HfSnW2N4O4 (Cm)

HfSnW2N4O4 was derived from ZrWN2O2 (C2/m; itself made from TaNO by substitution) by replacing 50% of the Zr by Hf in an ordered pattern, then replacing Zr by Sn.

Method
We optimised the atoms and lattice with plane-wave PBEsol in VASP, keeping the symmetry. We then ran the hybrid PBE0@PBE (GPAW) on the result. For comparison we relaxed it with the machine-learned potential PET-OMat-S.

Computing times, on virtual CPUs of a shared server
Method | k-points | One run
PBEsol (VASP) | 6×6×4 | not given
r2SCAN (VASP) | 6×6×4 | not given
PBE0@PBE (GPAW) | 4×4×2 | 11 min on 4 CPUs
PET-OMat-S | n/a | under 1 s on 1 CPU
One run is the wall time to compute the 12-atom cell from scratch, at fixed geometry with those k-points, plus any analysis of its bands, orbitals and charges, which differs between methods.

Spin-orbit coupling is left out of the properties listed below, though the crystal holds W. In PBEsol, the valence edge lies off the points of symmetry and was only roughly located, which at times puts the hole mass 10% or more off.

Structure
The crystal is monoclinic (Cm). Its primitive cell in POSCAR format:
HfSnW2N4O4
1.0
6.5727 -1.9259 0.0145
6.5727 1.9259 0.0145
-2.0376 0 6.5063
N O Hf Sn W
4 4 1 1 2
Direct
0.7463 0.7463 0.1532
0.251 0.251 0.8451
0.4497 0.4497 0.1321
0.5501 0.5501 0.8674
0.634 0.634 0.4848
0.3648 0.3648 0.5135
0.8811 0.8811 0.8024
0.1215 0.1215 0.1988
0.3068 0.3068 0.1998
0.6924 0.6924 0.8011
0.5984 0.5984 0.207
0.4039 0.4039 0.7948

Properties
Property | Method and value
Band gap (eV) | PBEsol gives 1.46, PBE0@PBE gives 3.44
Formation energy (eV/atom) | PBEsol gives −1.370
Volume per atom (Å³) | PBEsol gives 13.74, PET-OMat-S gives 14.16
Bulk modulus (GPa) | PET-OMat-S gives 190
Harmonic-mean electron mass (m_e) | PBEsol gives 0.965
Harmonic-mean hole mass (m_e) | PBEsol gives 2.50

In PBEsol the gap is indirect; the valence edge is mainly N p; the conduction edge is mainly W d.

Stability
At 0 K, PET-OMat-S finds no imaginary vibration at the zone centre.